Relaxed structures: BaW4O12

In BaW4O12, one O atom in 24 was replaced by N or P. All runs used one cell of 34 atoms, in which the atoms and the lattice relaxed.

BaW4O12 (Im-3m), relaxed in r2SCAN+D3(BJ):
{"group": "Im-3m", "cell": {"a": 7.711}, "sites": [["Ba", "2a", 0, 0, 0], ["O", "24h", 0, 0.2489, 0.2489], ["W", "8c", 0.25, 0.25, 0.25]]}

BaW4O12 (Im-3m), relaxed in HSE06:
{"group": "Im-3m", "cell": {"a": 7.693}, "sites": [["Ba", "2a", 0, 0, 0], ["O", "24h", 0, 0.2488, 0.2488], ["W", "8c", 0.25, 0.25, 0.25]]}

N substituting for O in BaW4O12 (Im-3m), 1 in 24, relaxed in r2SCAN:
{"group": "Amm2", "cell": {"a": 7.732, "b": 10.926, "c": 10.932}, "sites": [["Ba", "2a", 0, 0, 0.0005], ["Ba", "2b", 0.5, 0, 0.5023], ["N", "2a", 0, 0, 0.7494], ["O", "2a", 0, 0, 0.2498], ["O", "2b", 0.5, 0, 0.2516], ["O", "2b", 0.5, 0, 0.7464], ["O", "4d", 0, 0.2482, 0.9998], ["O", "4e", 0.5, 0.2492, 0.5], ["O", "8f", 0.2489, 0.1241, 0.125], ["O", "8f", 0.2499, 0.125, 0.877], ["O", "8f", 0.2515, 0.1258, 0.6228], ["O", "8f", 0.2516, 0.1244, 0.3756], ["W", "4c", 0.2438, 0, 0.749], ["W", "4c", 0.2502, 0, 0.2507], ["W", "8f", 0.2504, 0.2493, 0.9999]]}

N substituting for O in BaW4O12 (Im-3m), 1 in 24, relaxed in PBEsol:
{"group": "Amm2", "cell": {"a": 7.724, "b": 10.913, "c": 10.918}, "sites": [["Ba", "2a", 0, 0, 0.0001], ["Ba", "2b", 0.5, 0, 0.5022], ["N", "2a", 0, 0, 0.75], ["O", "2a", 0, 0, 0.2496], ["O", "2b", 0.5, 0, 0.2517], ["O", "2b", 0.5, 0, 0.7459], ["O", "4d", 0, 0.2479, 0.9997], ["O", "4e", 0.5, 0.2489, 0.5001], ["O", "8f", 0.2486, 0.124, 0.1248], ["O", "8f", 0.2499, 0.1248, 0.877], ["O", "8f", 0.2515, 0.1256, 0.6228], ["O", "8f", 0.2519, 0.1243, 0.3757], ["W", "4c", 0.2443, 0, 0.7492], ["W", "4c", 0.2501, 0, 0.2506], ["W", "8f", 0.2504, 0.2494, 0.9999]]}

N substituting for O in BaW4O12 (Im-3m), 1 in 24, relaxed in r2SCAN+D3(BJ):
{"group": "Amm2", "cell": {"a": 7.721, "b": 10.91, "c": 10.915}, "sites": [["Ba", "2a", 0, 0, 0.0004], ["Ba", "2b", 0.5, 0, 0.5023], ["N", "2a", 0, 0, 0.7493], ["O", "2a", 0, 0, 0.2499], ["O", "2b", 0.5, 0, 0.2515], ["O", "2b", 0.5, 0, 0.7464], ["O", "4d", 0, 0.2482, 0.9998], ["O", "4e", 0.5, 0.2493, 0.5], ["O", "8f", 0.2489, 0.1241, 0.125], ["O", "8f", 0.25, 0.125, 0.877], ["O", "8f", 0.2515, 0.1258, 0.6229], ["O", "8f", 0.2516, 0.1245, 0.3755], ["W", "4c", 0.2438, 0, 0.749], ["W", "4c", 0.2501, 0, 0.2507], ["W", "8f", 0.2505, 0.2493, 0.9999]]}

N substituting for O in BaW4O12 (Im-3m), 1 in 24, relaxed in HSE06:
{"group": "Amm2", "cell": {"a": 7.701, "b": 10.885, "c": 10.89}, "sites": [["Ba", "2a", 0, 0, 0.0004], ["Ba", "2b", 0.5, 0, 0.5023], ["N", "2a", 0, 0, 0.7496], ["O", "2a", 0, 0, 0.2496], ["O", "2b", 0.5, 0, 0.2518], ["O", "2b", 0.5, 0, 0.7461], ["O", "4d", 0, 0.248, 0.9998], ["O", "4e", 0.5, 0.249, 0.5001], ["O", "8f", 0.2489, 0.124, 0.1249], ["O", "8f", 0.2498, 0.125, 0.8772], ["O", "8f", 0.2514, 0.1258, 0.6227], ["O", "8f", 0.2517, 0.1243, 0.3756], ["W", "4c", 0.2438, 0, 0.749], ["W", "4c", 0.2502, 0, 0.2507], ["W", "8f", 0.2504, 0.2493, 0.9998]]}

P substituting for O in BaW4O12 (Im-3m), 1 in 24, relaxed in r2SCAN:
{"group": "Amm2", "cell": {"a": 7.799, "b": 10.989, "c": 10.95}, "sites": [["Ba", "2a", 0, 0, 0.0086], ["Ba", "2b", 0.5, 0, 0.4984], ["O", "2a", 0, 0, 0.2518], ["O", "2b", 0.5, 0, 0.2546], ["O", "2b", 0.5, 0, 0.7468], ["O", "4d", 0, 0.247, 0.5106], ["O", "4e", 0.5, 0.2408, 0.9891], ["O", "8f", 0.2333, 0.1217, 0.8764], ["O", "8f", 0.2505, 0.1227, 0.1268], ["O", "8f", 0.2506, 0.1246, 0.3794], ["O", "8f", 0.2789, 0.1343, 0.6268], ["P", "2a", 0, 0, 0.6518], ["W", "4c", 0.25, 0, 0.2532], ["W", "4c", 0.258, 0, 0.7608], ["W", "8f", 0.2527, 0.2484, 0.5058]]}

P substituting for O in BaW4O12 (Im-3m), 1 in 24, relaxed in PBEsol:
{"group": "Amm2", "cell": {"a": 7.782, "b": 10.952, "c": 10.928}, "sites": [["Ba", "2a", 0, 0, 0.0091], ["Ba", "2b", 0.5, 0, 0.4989], ["O", "2a", 0, 0, 0.2518], ["O", "2b", 0.5, 0, 0.255], ["O", "2b", 0.5, 0, 0.7484], ["O", "4d", 0, 0.2462, 0.5111], ["O", "4e", 0.5, 0.2422, 0.9914], ["O", "8f", 0.2318, 0.1222, 0.8766], ["O", "8f", 0.2501, 0.123, 0.1269], ["O", "8f", 0.251, 0.1246, 0.3794], ["O", "8f", 0.275, 0.1321, 0.6276], ["P", "2a", 0, 0, 0.6436], ["W", "4c", 0.2501, 0, 0.2534], ["W", "4c", 0.258, 0, 0.7594], ["W", "8f", 0.2521, 0.2489, 0.5052]]}

P substituting for O in BaW4O12 (Im-3m), 1 in 24, relaxed in r2SCAN+D3(BJ):
{"group": "Amm2", "cell": {"a": 7.783, "b": 10.968, "c": 10.928}, "sites": [["Ba", "2a", 0, 0, 0.0087], ["Ba", "2b", 0.5, 0, 0.4986], ["O", "2a", 0, 0, 0.2519], ["O", "2b", 0.5, 0, 0.2548], ["O", "2b", 0.5, 0, 0.7477], ["O", "4d", 0, 0.2466, 0.5112], ["O", "4e", 0.5, 0.2404, 0.9886], ["O", "8f", 0.2322, 0.1219, 0.8763], ["O", "8f", 0.2504, 0.1247, 0.3794], ["O", "8f", 0.2507, 0.1226, 0.1268], ["O", "8f", 0.2794, 0.1343, 0.6271], ["P", "2a", 0, 0, 0.6498], ["W", "4c", 0.25, 0, 0.2534], ["W", "4c", 0.2576, 0, 0.7603], ["W", "8f", 0.2527, 0.2487, 0.5057]]}

P substituting for O in BaW4O12 (Im-3m), 1 in 24, relaxed in HSE06:
{"group": "Amm2", "cell": {"a": 7.771, "b": 10.95, "c": 10.924}, "sites": [["Ba", "2a", 0, 0, 0.0086], ["Ba", "2b", 0.5, 0, 0.4981], ["O", "2a", 0, 0, 0.2517], ["O", "2b", 0.5, 0, 0.2545], ["O", "2b", 0.5, 0, 0.7442], ["O", "4d", 0, 0.2476, 0.5095], ["O", "4e", 0.5, 0.2412, 0.9896], ["O", "8f", 0.2349, 0.1215, 0.8769], ["O", "8f", 0.25, 0.1227, 0.1269], ["O", "8f", 0.251, 0.1245, 0.3793], ["O", "8f", 0.2779, 0.1343, 0.6262], ["P", "2a", 0, 0, 0.6543], ["W", "4c", 0.25, 0, 0.253], ["W", "4c", 0.2583, 0, 0.7615], ["W", "8f", 0.2527, 0.248, 0.5061]]}
